Hexagonal La2PdAs2 from first principles

The starting structure is a calculated one, made by putting other elements into a structure from the Materials Project or the Crystallography Open Database and relaxing it with the learned potential PET-OMat.

How was it computed?
The geometry is from r2SCAN (VASP, 450 eV cutoff) under symmetry constraints. Single-point runs followed with the hybrid HSE06 (VASP). Values from PBEsol (VASP) and the machine-learned potential PET-OMAD-S follow a separate relaxation.

Computing times, on virtual CPUs of a shared Intel Xeon server
Method | k-points | One run
r2SCAN (VASP) | 8×8×2 | 5 min on 2 CPUs
PBEsol (VASP) | 8×8×2 | 5.2 min on 1 CPU
rMGGAC (VASP) | 8×8×2 | 7.4 min on 4 CPUs
r2SCAN+rVV10 (VASP) | 8×8×2 | 13 min on 2 CPUs
HSE06 (VASP) | 8×8×2 | 15 min on 16 CPUs
PET-OMAD-S | n/a | under 1 s on 1 CPU
One run is the wall time to compute the 10-atom cell from scratch, at fixed geometry with those k-points, plus any analysis of its bands, orbitals and charges, which differs between methods. HSE06 (VASP) takes its exact exchange from every second k-point along each axis.

HSE06 tends to make a metal's bands too wide and its moments too large, so a GGA is often nearer to measurement. The density of states is a broadened average over interpolated bands, and can be 20% or more from the value at the Fermi level itself.

What does the calculation predict?
Method | Formation energy (eV/atom) | Volume per atom (Å³) | Bulk modulus (GPa) | Density of states at E_F (states/eV per atom)
r2SCAN | −1.592 | 25.39 | n/a | 0.18
HSE06 | n/a | n/a | n/a | 0.11
PBEsol | −1.375 | 24.49 | n/a | 0.23
PET-OMAD-S | −1.365 | 24.50 | 79 | n/a

It has no band gap in r2SCAN. It has none in HSE06 either.

What is known of its stability?
At 0 K, PET-OMAD-S finds no imaginary vibration in a supercell of 40 atoms.

Where are the atoms?
data_La2PdAs2
_symmetry_space_group_name_H-M 'P63/mmc'
_symmetry_Int_Tables_number 194
_cell_length_a 4.399
_cell_length_b 4.399
_cell_length_c 15.153
_cell_angle_alpha 90
_cell_angle_beta 90
_cell_angle_gamma 120
loop_
_atom_site_label
_atom_site_fract_x
_atom_site_fract_y
_atom_site_fract_z
As1 0 0 0
As2 0.3333 0.6667 0.25
Pd1 0 0 0.25
La1 0.6667 0.3333 0.1181